Relaxed structures: RuIr

Films of RuIr with (11-20) faces were cut to different thicknesses. Each has the bulk's composition, and bare surfaces. Indices refer to the conventional cell of the ordered crystal (R-3m). On the cubic axes of the simpler crystal in which Ru and Ir aren't told apart, (11-20) is of the type {110}. The in-plane lattice was held at the bulk's, and all atoms relaxed.

The (11-20) surface of RuIr (R-3m), 9.4 Å film, relaxed in PBEsol (Quantum ESPRESSO):
14
Lattice="4.6555 0.0027 0 -1.5484 4.3809 0 0 0 21.0573" pbc="T T F"
Ru 2.328 0.001 6.637
Ir -0.774 2.19 6.625
Ir 0 0 7.797
Ru 1.554 2.192 7.817
Ru 2.328 0.001 9.206
Ir -0.774 2.19 9.221
Ir 0 0 10.529
Ru 1.554 2.192 10.529
Ir -0.774 2.19 11.837
Ru 2.328 0.001 11.851
Ru 1.554 2.192 13.24
Ir 0 0 13.26
Ru 2.328 0.001 14.42
Ir -0.774 2.19 14.432
